Magnetic moments of Mn6GaO8 (R-3m)

The starting structure is that of Cu6InO8 (R-3m), with Cu replaced by Mn, and In replaced by Ga.

Method
VASP relaxed the atoms and the lattice in PBE+U, with PBE PAW potentials (O, Mn_pv, Ga_d), a 520 eV cutoff, Gaussian smearing of 0.05 eV, U = 3.9 eV on Mn d and 4×4×4 k-points along the computed cell's own vectors. r2SCAN was run once at that geometry, with no U, from the same starting spins. The spins are collinear and spin–orbit coupling is left out, so no moment has an orbital part. An atom's moment is the part within a sphere round it, so the atoms' moments needn't add up to the cell's. In a test, such moments on V to Ni lay typically 0.2 to 0.4 μB from measured ordered moments. In a test, a search of spin orders like the one below ended with antiparallel spins for three in four known antiferromagnets, and with parallel ones for seven in eight ferromagnets.

Computing times, on virtual CPUs of a shared Intel Xeon server
Method | k-points | Work | Runs | Total CPU time
PBE+U (VASP) | 4×4×4 | 1 cell of 15 atoms, relaxed | 6 | 1.8 h
r2SCAN (VASP) | 4×4×4 | 1 cell of 15 atoms, fixed geometry | 1 | 27 min
A total includes any relaxation, mostly from another method's geometry, and further runs for band edges, spin states, other properties or references, whose cells and meshes can differ.

In a metal, r2SCAN tends to overstate moments. The PBE+U formation energy is against the pure elements, each relaxed by the same method but with no U on Mn. It includes the fitted corrections of Wang et al. (2021) that the Materials Project uses: −0.687 eV for each O and −1.668 eV for each Mn. In a test on known compounds, such values lay typically 0.05 eV per atom from measured enthalpies, and over 0.18 in one case of ten. It doesn't show whether the crystal is stable against other compounds.

Structure
The crystal is trigonal, R-3m (No. 166, hexagonal axes), with a = 6.563 Å, c = 17.674 Å. These and the sites are of the conventional cell, and the computed one has 15 atoms.

Element | Site | Position | Spin moment in PBE+U (μB) | Spin moment in r2SCAN (μB)
O | 18h | 0.3271, 0.1635, 0.0544 | −0.01 | 0.03
O | 6c | 0, 0, 0.1681 | −0.04 | 0.02
Mn | 9e | 0, 1/2, 0 | 4.54 | 4.39
Mn | 9d | 0, 1/2, 1/2 | 4.10 | 3.81
Ga | 3a | 0, 0, 0 | 0.05 | 0.05

Results
Property | Method and value
Net spin moment of the 15-atom cell | PBE+U gives 26.82 μB, r2SCAN gives 25.93 μB
Formation energy | PBE+U gives −1.740 eV/atom
Volume | PBE+U gives 14.65 Å³ per atom

In PBE+U the state given has parallel spins, and no gap or one of under 0.1 eV. Its spins started with sizes of 5 μB on Mn. The crystal was first relaxed from a start with parallel spins, and two other patterns of signs were then tried at that geometry. The first state is the one given. The nearest other had antiparallel spins that don't cancel, with a net moment of 0.14 μB for this cell, and lay 41 meV per atom of Mn above it. An order that wasn't tried may lie lower. The relaxation kept the symmetry of the atoms and their starting spins. Any distortions of under 0.02 Å were then averaged out. r2SCAN reached another spin state than PBE+U did.